Relaxed structures: LiAlS2

Films of LiAlS2 with (11-20) faces were cut to different thicknesses. Each has the bulk's composition, and bare surfaces. Indices refer to the conventional cell of the ordered crystal (R3m). The in-plane lattice was held at the bulk's, and all atoms relaxed.

LiAlS2 (R3m), relaxed in PBE (GPAW):
{"group": "R3m", "cell": {"a": 3.796, "c": 19.485}, "sites": [["Al", "3a", 0, 0, 0.0107], ["Li", "3a", 0, 0, 0.4914], ["S", "3a", 0, 0, 0.1205], ["S", "3a", 0, 0, 0.6273]]}

The (11-20) surface of LiAlS2 (R3m), 3.8 Å film, relaxed in PBE (GPAW):
8
Lattice="6.8547 0 0 -2.1025 6.2303 0 0 0 14.8982" pbc="T T F"
S 5.794 0.522 6.427
S 0.427 4.449 6.506
Li 3.528 0.353 7.213
Al -0.382 2.463 7.447
Al -1.433 5.578 7.451
Li 2.477 3.468 7.685
S 1.478 1.334 8.392
S 4.743 3.637 8.472

The (11-20) surface of LiAlS2 (R3m), 5.7 Å film, relaxed in PBE (GPAW):
12
Lattice="6.8547 0 0 -2.1025 6.2303 0 0 0 16.7964" pbc="T T F"
S 1.109 3.936 6.163
S 5.728 0.744 6.527
Li 3.311 0.023 6.637
Al -0.604 2.883 6.826
Al 0.044 0.073 8.398
S 2.051 0.932 8.398
Li 2.136 3.309 8.398
S 4.785 3.877 8.398
Al -0.604 2.883 9.97
Li 3.311 0.023 10.16
S 5.728 0.744 10.27
S 1.109 3.936 10.633

The (11-20) surface of LiAlS2 (R3m), 7.6 Å film, relaxed in PBE (GPAW):
16
Lattice="6.8547 0 0 -2.1025 6.2303 0 0 0 18.6945" pbc="T T F"
S 1.092 3.887 6.05
S 5.711 0.809 6.635
Li 1.26 6.128 6.743
Al -0.592 2.953 6.928
Li 2.188 3.202 8.155
Al 0.117 0.071 8.351
S 4.719 3.914 8.371
S 2.139 0.842 8.498
S 1.088 3.957 10.197
S 5.77 0.799 10.323
Al -0.934 3.186 10.344
Li 3.239 0.087 10.54
Al -1.643 6.069 11.767
Li 2.311 3.013 11.951
S 4.659 3.924 12.059
S 2.143 0.772 12.644

The (11-20) surface of LiAlS2 (R3m), 9.5 Å film, relaxed in PBE (GPAW):
20
Lattice="6.8547 0 0 -2.1025 6.2303 0 0 0 20.5927" pbc="T T F"
S 1.086 3.862 6.039
S 5.697 0.773 6.638
Li 1.238 6.138 6.571
Al -0.58 2.902 6.919
Li 2.189 3.224 8.185
S 2.151 0.862 8.307
Al 0.138 0.076 8.366
S 4.762 3.903 8.42
Li 3.175 0.073 10.296
S 5.786 0.778 10.296
Al -0.858 3.155 10.296
S 1.167 3.914 10.296
Al 0.138 0.076 12.226
S 4.762 3.903 12.172
S 2.151 0.862 12.286
Li 2.189 3.224 12.407
Al -0.58 2.902 13.674
S 5.697 0.773 13.955
Li 1.238 6.138 14.022
S 1.086 3.862 14.554
